Relaxed structures: SrTiO3

The amount of Bi in SrTiO3 was varied, by putting it in place of one Ti atom in cells of 40 and 20 atoms. In each cell the atoms and the lattice relaxed.

Bi substituting for Ti in SrTiO3 (Pm-3m), 12.5% Bi, spin-polarized, relaxed in PBE (Quantum ESPRESSO):
{"group": "Pm-3m", "cell": {"a": 7.993}, "sites": [["Bi", "1a", 0, 0, 0], ["O", "6e", 0, 0, 0.2662], ["O", "6f", 0.2518, 0.5, 0.5], ["O", "12h", 0, 0.2526, 0.5], ["Sr", "8g", 0.256, 0.256, 0.256], ["Ti", "1b", 0.5, 0.5, 0.5], ["Ti", "3c", 0, 0.5, 0.5], ["Ti", "3d", 0, 0, 0.5]]}

Bi substituting for Ti in SrTiO3 (Pm-3m), 25% Bi, relaxed in PBE (Quantum ESPRESSO):
{"group": "Im-3m", "cell": {"a": 8.098}, "sites": [["Bi", "2a", 0, 0, 0], ["O", "12d", 0, 0.25, 0.5], ["O", "12e", 0, 0, 0.2651], ["Sr", "8c", 0.25, 0.25, 0.25], ["Ti", "6b", 0, 0, 0.5]]}

Bi substituting for Ti in SrTiO3 (Pm-3m), 25% Bi, relaxed in LDA (GPAW):
{"group": "Im-3m", "cell": {"a": 7.93}, "sites": [["Bi", "2a", 0, 0, 0], ["O", "12d", 0, 0.25, 0.5], ["O", "12e", 0, 0, 0.2643], ["Sr", "8c", 0.25, 0.25, 0.25], ["Ti", "6b", 0, 0, 0.5]]}
